Relaxed structures: CoNiGeSi3

In CoNiGeSi3, one Ni atom in 4 was replaced by Al, Mn or Pt. All runs used one cell of 24 atoms, in which the atoms and the lattice relaxed.

CoNiGeSi3 (R3m), relaxed in PBE:
{"group": "R3m", "cell": {"a": 3.861, "c": 19.022}, "sites": [["Co", "3a", 0, 0, 0.002], ["Ge", "3a", 0, 0, 0.6262], ["Ni", "3a", 0, 0, 0.4985], ["Si", "3a", 0, 0, 0.1228], ["Si", "3a", 0, 0, 0.3755], ["Si", "3a", 0, 0, 0.875]]}

Al substituting for Ni in CoNiGeSi3 (R3m), 1 in 4, relaxed in PBE:
24
Lattice="3.9173 6.753 0.0241 3.9301 -6.7604 -0.0293 -3.9216 2.2305 -6.4099" pbc="T T T"
Co 1.97 -1.161 -6.372
Co 0.004 2.203 -6.369
Co 3.979 2.141 -6.206
Si -1.903 0.978 -5.744
Si 0.012 4.486 -5.654
Si 0.03 -2.294 -5.634
Si 1.949 1.059 -5.556
Si 1.998 5.531 -4.248
Si 1.946 -1.108 -4.072
Si 0.059 2.386 -4.083
Si 3.749 2.293 -3.954
Ni -0.035 -2.208 -3.263
Ni 0.058 4.629 -3.286
Ni 1.825 1.133 -3.184
Al 1.948 7.852 -3.212
Si 1.997 -3.229 -2.508
Si 3.759 0.016 -2.353
Si 1.936 3.403 -2.374
Si 0.054 -0.078 -2.234
Ge 3.979 -2.271 -0.838
Ge 3.911 4.461 -0.759
Ge 5.952 0.995 -0.684
Ge 1.941 1.119 -0.708
Co 2.002 -3.466 -0.17

Mn substituting for Ni in CoNiGeSi3 (R3m), 1 in 4, spin-polarized, relaxed in PBE:
{"group": "R3m", "cell": {"a": 7.738, "c": 19.014}, "sites": [["Co", "3a", 0, 0, 0.5018], ["Co", "9b", 0.1667, 0.3334, 0.8354], ["Ge", "3a", 0, 0, 0.1262], ["Ge", "9b", 0.1672, 0.3344, 0.4592], ["Mn", "3a", 0, 0, 0], ["Ni", "9b", 0.1668, 0.3337, 0.3314], ["Si", "3a", 0, 0, 0.3739], ["Si", "3a", 0, 0, 0.6232], ["Si", "3a", 0, 0, 0.8773], ["Si", "9b", 0.0003, 0.5001, 0.8755], ["Si", "9b", 0.0027, 0.5013, 0.6234], ["Si", "9b", 0.1671, 0.3342, 0.7076]]}

Pt substituting for Ni in CoNiGeSi3 (R3m), 1 in 4, relaxed in PBE:
{"group": "R3m", "cell": {"a": 7.795, "c": 19.194}, "sites": [["Co", "3a", 0, 0, 0.4973], ["Co", "9b", 0.1668, 0.3337, 0.8318], ["Ge", "3a", 0, 0, 0.8687], ["Ge", "9b", 0.1677, 0.3354, 0.2068], ["Ni", "9b", 0.1668, 0.3337, 0.3348], ["Pt", "3a", 0, 0, 0.002], ["Si", "3a", 0, 0, 0.1297], ["Si", "3a", 0, 0, 0.3769], ["Si", "3a", 0, 0, 0.6246], ["Si", "9b", 0.0014, 0.5007, 0.1245], ["Si", "9b", 0.0129, 0.5064, 0.379], ["Si", "9b", 0.1727, 0.3454, 0.9566]]}
